Relaxed structures: Sc6Bi2SbS3

A uniaxial stress strained Sc6Bi2SbS3 along [010]. Positive strain is tensile. Indices refer to the conventional cell of the ordered crystal (C2/m). On the hexagonal axes of the simpler crystal in which Sb and Bi aren't told apart, [010] is of the type <11-20>. The atoms and the rest of the lattice relaxed, so that the only stress is the imposed one.

Sc6Bi2SbS3 (C2/m), relaxed in r2SCAN+D3(BJ)-ATM+SOC (our DFT code):
{"group": "C2/m", "cell": {"a": 6.707, "b": 11.615, "c": 6.95, "beta": 108.77}, "sites": [["Bi", "4g", 0, 0.3335, 0], ["S", "2d", 0, 0.5, 0.5], ["S", "4h", 0, 0.168, 0.5], ["Sb", "2a", 0, 0, 0], ["Sc", "4i", 0.2328, 0, 0.7131], ["Sc", "8j", 0.2401, 0.3357, 0.713]]}

Sc6Bi2SbS3 (C2/m), relaxed in rMS-RPBEl (VASP):
{"group": "C2/m", "cell": {"a": 6.77, "b": 11.722, "c": 7.04, "beta": 108.73}, "sites": [["Bi", "4g", 0, 0.3346, 0], ["S", "2d", 0, 0.5, 0.5], ["S", "4h", 0, 0.1685, 0.5], ["Sb", "2a", 0, 0, 0], ["Sc", "4i", 0.2302, 0, 0.7128], ["Sc", "8j", 0.2422, 0.3349, 0.7141]]}

Sc6Bi2SbS3 (C2/m), relaxed in HISS (our DFT code):
{"group": "C2/m", "cell": {"a": 6.745, "b": 11.679, "c": 6.917, "beta": 108.99}, "sites": [["Bi", "4g", 0, 0.3335, 0], ["S", "2d", 0, 0.5, 0.5], ["S", "4h", 0, 0.168, 0.5], ["Sb", "2a", 0, 0, 0], ["Sc", "4i", 0.2333, 0, 0.7165], ["Sc", "8j", 0.2415, 0.336, 0.7161]]}

Sc6Bi2SbS3 (C2/m), relaxed in LDA (SIESTA):
{"group": "C2/m", "cell": {"a": 6.561, "b": 11.363, "c": 6.924, "beta": 108.41}, "sites": [["Bi", "4g", 0, 0.3335, 0], ["S", "2d", 0, 0.5, 0.5], ["S", "4h", 0, 0.1681, 0.5], ["Sb", "2a", 0, 0, 0], ["Sc", "4i", 0.2308, 0, 0.7065], ["Sc", "8j", 0.2378, 0.3356, 0.7065]]}

Sc6Bi2SbS3 (C2/m), -1.6% uniaxial strain along [010], relaxed in r2SCAN (our DFT code):
{"group": "C2/m", "cell": {"a": 6.766, "b": 11.501, "c": 7.01, "beta": 108.52}, "sites": [["Bi", "4g", 0, 0.3336, 0], ["S", "2d", 0, 0.5, 0.5], ["S", "4h", 0, 0.168, 0.5], ["Sb", "2a", 0, 0, 0], ["Sc", "4i", 0.2323, 0, 0.7136], ["Sc", "8j", 0.2398, 0.3355, 0.7133]]}

Sc6Bi2SbS3 (C2/m), -1.6% uniaxial strain along [010], relaxed in PBEsol (our DFT code):
{"group": "C2/m", "cell": {"a": 6.639, "b": 11.281, "c": 6.995, "beta": 108.12}, "sites": [["Bi", "4g", 0, 0.3336, 0], ["S", "2d", 0, 0.5, 0.5], ["S", "4h", 0, 0.1681, 0.5], ["Sb", "2a", 0, 0, 0], ["Sc", "4i", 0.2307, 0, 0.7076], ["Sc", "8j", 0.238, 0.3355, 0.7078]]}

Sc6Bi2SbS3 (C2/m), -1.6% uniaxial strain along [010], relaxed in r2SCAN+D3(BJ)-ATM+SOC (our DFT code):
{"group": "C2/m", "cell": {"a": 6.724, "b": 11.43, "c": 6.978, "beta": 108.46}, "sites": [["Bi", "4g", 0, 0.3336, 0], ["S", "2d", 0, 0.5, 0.5], ["S", "4h", 0, 0.1681, 0.5], ["Sb", "2a", 0, 0, 0], ["Sc", "4i", 0.232, 0, 0.7126], ["Sc", "8j", 0.2396, 0.3356, 0.7125]]}

Sc6Bi2SbS3 (C2/m), -1.6% uniaxial strain along [010], relaxed in HISS (our DFT code):
{"group": "C2/m", "cell": {"a": 6.762, "b": 11.494, "c": 6.944, "beta": 108.73}, "sites": [["Bi", "4g", 0, 0.3336, 0], ["S", "2d", 0, 0.5, 0.5], ["S", "4h", 0, 0.1681, 0.5], ["Sb", "2a", 0, 0, 0], ["Sc", "4i", 0.2324, 0, 0.7161], ["Sc", "8j", 0.2408, 0.3358, 0.7157]]}

Sc6Bi2SbS3 (C2/m), -1.6% uniaxial strain along [010], relaxed in HSE06 (our DFT code):
{"group": "C2/m", "cell": {"a": 6.751, "b": 11.474, "c": 6.973, "beta": 108.59}, "sites": [["Bi", "4g", 0, 0.3336, 0], ["S", "2d", 0, 0.5, 0.5], ["S", "4h", 0, 0.1681, 0.5], ["Sb", "2a", 0, 0, 0], ["Sc", "4i", 0.232, 0, 0.714], ["Sc", "8j", 0.24, 0.3356, 0.7137]]}

Sc6Bi2SbS3 (C2/m), -0.8% uniaxial strain along [010], relaxed in r2SCAN (our DFT code):
{"group": "C2/m", "cell": {"a": 6.757, "b": 11.595, "c": 6.996, "beta": 108.67}, "sites": [["Bi", "4g", 0, 0.3335, 0], ["S", "2d", 0, 0.5, 0.5], ["S", "4h", 0, 0.1679, 0.5], ["Sb", "2a", 0, 0, 0], ["Sc", "4i", 0.2327, 0, 0.7139], ["Sc", "8j", 0.2401, 0.3356, 0.7136]]}

Sc6Bi2SbS3 (C2/m), -0.8% uniaxial strain along [010], relaxed in PBEsol (our DFT code):
{"group": "C2/m", "cell": {"a": 6.63, "b": 11.372, "c": 6.977, "beta": 108.31}, "sites": [["Bi", "4g", 0, 0.3336, 0], ["S", "2d", 0, 0.5, 0.5], ["S", "4h", 0, 0.1681, 0.5], ["Sb", "2a", 0, 0, 0], ["Sc", "4i", 0.2311, 0, 0.7081], ["Sc", "8j", 0.2382, 0.3355, 0.7082]]}

Sc6Bi2SbS3 (C2/m), -0.8% uniaxial strain along [010], relaxed in r2SCAN+D3(BJ)-ATM+SOC (our DFT code):
{"group": "C2/m", "cell": {"a": 6.715, "b": 11.523, "c": 6.964, "beta": 108.62}, "sites": [["Bi", "4g", 0, 0.3335, 0], ["S", "2d", 0, 0.5, 0.5], ["S", "4h", 0, 0.168, 0.5], ["Sb", "2a", 0, 0, 0], ["Sc", "4i", 0.2324, 0, 0.7128], ["Sc", "8j", 0.2399, 0.3356, 0.7127]]}

Sc6Bi2SbS3 (C2/m), -0.8% uniaxial strain along [010], relaxed in HISS (our DFT code):
{"group": "C2/m", "cell": {"a": 6.753, "b": 11.588, "c": 6.93, "beta": 108.86}, "sites": [["Bi", "4g", 0, 0.3335, 0], ["S", "2d", 0, 0.5, 0.5], ["S", "4h", 0, 0.168, 0.5], ["Sb", "2a", 0, 0, 0], ["Sc", "4i", 0.2329, 0, 0.7163], ["Sc", "8j", 0.2412, 0.3359, 0.7159]]}

Sc6Bi2SbS3 (C2/m), -0.8% uniaxial strain along [010], relaxed in HSE06 (our DFT code):
{"group": "C2/m", "cell": {"a": 6.742, "b": 11.568, "c": 6.959, "beta": 108.73}, "sites": [["Bi", "4g", 0, 0.3335, 0], ["S", "2d", 0, 0.5, 0.5], ["S", "4h", 0, 0.168, 0.5], ["Sb", "2a", 0, 0, 0], ["Sc", "4i", 0.2325, 0, 0.7142], ["Sc", "8j", 0.2404, 0.3357, 0.7139]]}

Sc6Bi2SbS3 (C2/m), +0.8% uniaxial strain along [010], relaxed in r2SCAN (our DFT code):
{"group": "C2/m", "cell": {"a": 6.74, "b": 11.782, "c": 6.968, "beta": 108.94}, "sites": [["Bi", "4g", 0, 0.3334, 0], ["S", "2d", 0, 0.5, 0.5], ["S", "4h", 0, 0.1679, 0.5], ["Sb", "2a", 0, 0, 0], ["Sc", "4i", 0.2336, 0, 0.7144], ["Sc", "8j", 0.2407, 0.3358, 0.714]]}

Sc6Bi2SbS3 (C2/m), +0.8% uniaxial strain along [010], relaxed in PBEsol (our DFT code):
{"group": "C2/m", "cell": {"a": 6.608, "b": 11.556, "c": 6.949, "beta": 108.65}, "sites": [["Bi", "4g", 0, 0.3334, 0], ["S", "2d", 0, 0.5, 0.5], ["S", "4h", 0, 0.168, 0.5], ["Sb", "2a", 0, 0, 0], ["Sc", "4i", 0.2318, 0, 0.7085], ["Sc", "8j", 0.2386, 0.3356, 0.7085]]}

Sc6Bi2SbS3 (C2/m), +0.8% uniaxial strain along [010], relaxed in r2SCAN+D3(BJ)-ATM+SOC (our DFT code):
{"group": "C2/m", "cell": {"a": 6.698, "b": 11.709, "c": 6.935, "beta": 108.92}, "sites": [["Bi", "4g", 0, 0.3334, 0], ["S", "2d", 0, 0.5, 0.5], ["S", "4h", 0, 0.168, 0.5], ["Sb", "2a", 0, 0, 0], ["Sc", "4i", 0.2332, 0, 0.7134], ["Sc", "8j", 0.2404, 0.3358, 0.7132]]}

Sc6Bi2SbS3 (C2/m), +0.8% uniaxial strain along [010], relaxed in HISS (our DFT code):
{"group": "C2/m", "cell": {"a": 6.737, "b": 11.775, "c": 6.903, "beta": 109.12}, "sites": [["Bi", "4g", 0, 0.3334, 0], ["S", "2d", 0, 0.5, 0.5], ["S", "4h", 0, 0.168, 0.5], ["Sb", "2a", 0, 0, 0], ["Sc", "4i", 0.2338, 0, 0.7168], ["Sc", "8j", 0.2419, 0.3361, 0.7163]]}

Sc6Bi2SbS3 (C2/m), +0.8% uniaxial strain along [010], relaxed in HSE06 (our DFT code):
{"group": "C2/m", "cell": {"a": 6.725, "b": 11.754, "c": 6.931, "beta": 109.01}, "sites": [["Bi", "4g", 0, 0.3334, 0], ["S", "2d", 0, 0.5, 0.5], ["S", "4h", 0, 0.168, 0.5], ["Sb", "2a", 0, 0, 0], ["Sc", "4i", 0.2334, 0, 0.7147], ["Sc", "8j", 0.2411, 0.3359, 0.7144]]}

Sc6Bi2SbS3 (C2/m), +1.6% uniaxial strain along [010], relaxed in r2SCAN (our DFT code):
{"group": "C2/m", "cell": {"a": 6.732, "b": 11.875, "c": 6.955, "beta": 109.07}, "sites": [["Bi", "4g", 0, 0.3333, 0], ["S", "2d", 0, 0.5, 0.5], ["S", "4h", 0, 0.1678, 0.5], ["Sb", "2a", 0, 0, 0], ["Sc", "4i", 0.234, 0, 0.7146], ["Sc", "8j", 0.2411, 0.3359, 0.7142]]}

Sc6Bi2SbS3 (C2/m), +1.6% uniaxial strain along [010], relaxed in PBEsol (our DFT code):
{"group": "C2/m", "cell": {"a": 6.599, "b": 11.647, "c": 6.935, "beta": 108.81}, "sites": [["Bi", "4g", 0, 0.3334, 0], ["S", "2d", 0, 0.5, 0.5], ["S", "4h", 0, 0.168, 0.5], ["Sb", "2a", 0, 0, 0], ["Sc", "4i", 0.2321, 0, 0.7088], ["Sc", "8j", 0.2389, 0.3357, 0.7087]]}

Sc6Bi2SbS3 (C2/m), +1.6% uniaxial strain along [010], relaxed in r2SCAN+D3(BJ)-ATM+SOC (our DFT code):
{"group": "C2/m", "cell": {"a": 6.691, "b": 11.802, "c": 6.921, "beta": 109.07}, "sites": [["Bi", "4g", 0, 0.3333, 0], ["S", "2d", 0, 0.5, 0.5], ["S", "4h", 0, 0.1679, 0.5], ["Sb", "2a", 0, 0, 0], ["Sc", "4i", 0.2336, 0, 0.7136], ["Sc", "8j", 0.2407, 0.3359, 0.7134]]}

Sc6Bi2SbS3 (C2/m), +1.6% uniaxial strain along [010], relaxed in rMS-RPBEl (VASP):
{"group": "C2/m", "cell": {"a": 6.75, "b": 11.915, "c": 7.018, "beta": 108.98}, "sites": [["Bi", "4g", 0, 0.3341, 0], ["S", "2d", 0, 0.5, 0.5], ["S", "4h", 0, 0.1682, 0.5], ["Sb", "2a", 0, 0, 0], ["Sc", "4i", 0.2311, 0, 0.714], ["Sc", "8j", 0.2416, 0.335, 0.7142]]}

Sc6Bi2SbS3 (C2/m), +1.6% uniaxial strain along [010], relaxed in HISS (our DFT code):
{"group": "C2/m", "cell": {"a": 6.73, "b": 11.868, "c": 6.889, "beta": 109.25}, "sites": [["Bi", "4g", 0, 0.3333, 0], ["S", "2d", 0, 0.5, 0.5], ["S", "4h", 0, 0.1679, 0.5], ["Sb", "2a", 0, 0, 0], ["Sc", "4i", 0.2344, 0, 0.7172], ["Sc", "8j", 0.2424, 0.3362, 0.7167]]}

Sc6Bi2SbS3 (C2/m), +1.6% uniaxial strain along [010], relaxed in HSE06 (our DFT code):
{"group": "C2/m", "cell": {"a": 6.717, "b": 11.847, "c": 6.917, "beta": 109.14}, "sites": [["Bi", "4g", 0, 0.3333, 0], ["S", "2d", 0, 0.5, 0.5], ["S", "4h", 0, 0.1679, 0.5], ["Sb", "2a", 0, 0, 0], ["Sc", "4i", 0.2339, 0, 0.715], ["Sc", "8j", 0.2414, 0.3361, 0.7145]]}

Sc6Bi2SbS3 (C2/m), +1.6% uniaxial strain along [010], relaxed in LDA (SIESTA):
{"group": "C2/m", "cell": {"a": 6.545, "b": 11.547, "c": 6.89, "beta": 108.8}, "sites": [["Bi", "4g", 0, 0.3334, 0], ["S", "2d", 0, 0.5, 0.5], ["S", "4h", 0, 0.168, 0.5], ["Sb", "2a", 0, 0, 0], ["Sc", "4i", 0.2316, 0, 0.7074], ["Sc", "8j", 0.2383, 0.3357, 0.7073]]}

Sc6Bi2SbS3 (C2/m), +1.6% uniaxial strain along [010], other dimensions held, relaxed in r2SCAN (our DFT code):
{"group": "C2/m", "cell": {"a": 6.748, "b": 11.875, "c": 6.983, "beta": 108.81}, "sites": [["Bi", "4g", 0, 0.3332, 0], ["S", "2d", 0, 0.5, 0.5], ["S", "4h", 0, 0.1678, 0.5], ["Sb", "2a", 0, 0, 0], ["Sc", "4i", 0.234, 0, 0.7148], ["Sc", "8j", 0.241, 0.3359, 0.7143]]}

Sc6Bi2SbS3 (C2/m), +1.6% uniaxial strain along [010], other dimensions held, relaxed in PBEsol (our DFT code):
{"group": "C2/m", "cell": {"a": 6.619, "b": 11.647, "c": 6.962, "beta": 108.48}, "sites": [["Bi", "4g", 0, 0.3334, 0], ["S", "2d", 0, 0.5, 0.5], ["S", "4h", 0, 0.168, 0.5], ["Sb", "2a", 0, 0, 0], ["Sc", "4i", 0.2319, 0, 0.7089], ["Sc", "8j", 0.2387, 0.3357, 0.7088]]}

Sc6Bi2SbS3 (C2/m), +1.6% uniaxial strain along [010], other dimensions held, relaxed in r2SCAN+D3(BJ)-ATM+SOC (our DFT code):
{"group": "C2/m", "cell": {"a": 6.706, "b": 11.802, "c": 6.95, "beta": 108.77}, "sites": [["Bi", "4g", 0, 0.3333, 0], ["S", "2d", 0, 0.5, 0.5], ["S", "4h", 0, 0.1679, 0.5], ["Sb", "2a", 0, 0, 0], ["Sc", "4i", 0.2335, 0, 0.7137], ["Sc", "8j", 0.2407, 0.3359, 0.7135]]}

Sc6Bi2SbS3 (C2/m), +1.6% uniaxial strain along [010], other dimensions held, relaxed in HISS (our DFT code):
{"group": "C2/m", "cell": {"a": 6.745, "b": 11.868, "c": 6.916, "beta": 109.0}, "sites": [["Bi", "4g", 0, 0.3333, 0], ["S", "2d", 0, 0.5, 0.5], ["S", "4h", 0, 0.1679, 0.5], ["Sb", "2a", 0, 0, 0], ["Sc", "4i", 0.2344, 0, 0.7173], ["Sc", "8j", 0.2424, 0.3362, 0.7168]]}

Sc6Bi2SbS3 (C2/m), +1.6% uniaxial strain along [010], other dimensions held, relaxed in HSE06 (our DFT code):
{"group": "C2/m", "cell": {"a": 6.733, "b": 11.847, "c": 6.945, "beta": 108.87}, "sites": [["Bi", "4g", 0, 0.3333, 0], ["S", "2d", 0, 0.5, 0.5], ["S", "4h", 0, 0.1679, 0.5], ["Sb", "2a", 0, 0, 0], ["Sc", "4i", 0.2338, 0, 0.715], ["Sc", "8j", 0.2414, 0.3361, 0.7147]]}
